Tetragonal Gd2YCSb from first principles

This crystal was modelled from Gd3CSb (Pm-3m; itself made from Gd3SnC by substitution) by replacing 33.3% of the Gd by Y in an ordered pattern.

We optimised the atoms and lattice with plane-wave PBE in VASP, keeping the symmetry. We then ran r2SCAN+rVV10 (VASP) on the result. For comparison we relaxed it with the machine-learned potential MACE-MPA-0.

Computing times, on virtual CPUs of a shared server
Method | k-points | One run
PBE (VASP) | 8×8×8 | 6.7 min on 16 CPUs
r2SCAN+rVV10 (VASP) | 8×8×8 | 13 min on 6 CPUs
MACE-MPA-0 | n/a | under 1 s on 1 CPU
One run is the wall time to compute the 5-atom cell from scratch, at fixed geometry with those k-points, plus any analysis of its bands, orbitals and charges, which differs between methods.

The density of states is a broadened average over interpolated bands, and can be 20% or more from the value at the Fermi level itself. The formation energy's elemental references include diamond-cubic C. PBE: Without U the 4f levels lie too near the Fermi level. r2SCAN+rVV10: Without U the 4f levels lie too near the Fermi level. The spins were started parallel, and another order may lie lower.

The crystal is tetragonal (P4/mmm). Its primitive cell in extended XYZ format, in Å:
5
Lattice="3.4513 0 3.4513 3.4846 0 -3.4846 0 4.928 0" pbc="T T T"
C 0 0 0
Sb 3.468 2.464 -0.017
Y 1.726 0 1.726
Gd 1.742 0 -1.742
Gd 0 2.464 0

At 0 K, MACE-MPA-0 finds it unstable, with imaginary vibration in a supercell of 40 atoms (down to 42i cm⁻¹).

Property | PBE | MACE-MPA-0 | r2SCAN+rVV10
Formation energy (eV/atom) | −0.667 | −0.657 | n/a
Spin moment per atom (μB) | 2.85 | n/a | 2.98
Volume per atom (Å³) | 23.71 | 24.01 | n/a
Bulk modulus (GPa) | n/a | 73 | n/a
Density of states within 0.4 eV of E_F (states/eV per atom) | 0.88 | n/a | 0.55

It has no band gap in PBE, and the states at the Fermi level are mainly Gd f, Gd d and Y d.